Crystal record: NbZr2TiN4 (Pmm2)

This crystal was built from HfZr2TiN4 (Pmm2; itself made from ZrN by substitution) by replacing Hf by Nb.

How was it computed?
Our DFT code relaxed the cell in r2SCAN, with our DFT code's soft PAW datasets, plane waves to 500 eV, Gaussian smearing of 0.1 eV. A copy was also relaxed with PBEsol (our DFT code) and the machine-learned potential PET-OMat-S.

Computing times, on virtual CPUs of a shared AMD EPYC server
Method | k-points | One run
r2SCAN (our DFT code) | 11×8×6 | 74 s on 1 CPU
r2SCAN (VASP) | 11×8×6 | not given
PBEsol (our DFT code) | 11×8×6 | 55 s on 1 CPU
r2SCAN+SOC (our DFT code) | 11×8×6 | 2 min on 2 CPUs
mBEEF (VASP) | 11×8×6 | not given
HSE06 (our DFT code) | 9×7×5 | 61 s on 4 CPUs
PET-OMat-S | n/a | 1.4 s on 1 CPU
One run is the wall time to compute the 8-atom cell from scratch, at fixed geometry with those k-points, plus any analysis of its bands, orbitals and charges, which differs between methods.

The density of states is a broadened average over interpolated bands, and can be 20% or more from the value at the Fermi level itself.

Where are the atoms?
The crystal is orthorhombic (Pmm2). Its primitive cell in POSCAR format:
NbZr2TiN4
1.0
3.1514 0 0
0 4.4751 0
0 0 6.3069
N Ti Zr Nb
4 1 2 1
Direct
0 0 0.0004
0.5 0.5 0.7355
0 0 0.5027
0.5 0.5 0.2597
0 0.5 0.5068
0 0.5 0.992
0.5 0 0.2582
0.5 0 0.7448

What does the calculation predict?
Property | r2SCAN | PBEsol | PET-OMat-S
Formation energy (eV/atom) | −1.715 | −1.716 | −1.566
Volume per atom (Å³) | 11.12 | 10.87 | 11.27
Bulk modulus (GPa) | n/a | 287 | 250
Density of states at E_F (states/eV per atom) | 0.36 | 0.37 | n/a
Shear modulus (GPa) | n/a | 170 | 117
Debye temperature from elasticity (K) | n/a | 722 | 606
Highest phonon at Γ (cm⁻¹) | n/a | 587 | 563

It has no band gap in r2SCAN, and the states at the Fermi level are mainly Ti d, Zr d and Nb d. It has none in HSE06 either.

What is known of its stability?
At 0 K, PBEsol finds an imaginary vibration in a supercell of 192 atoms, which may only come from too few k-points.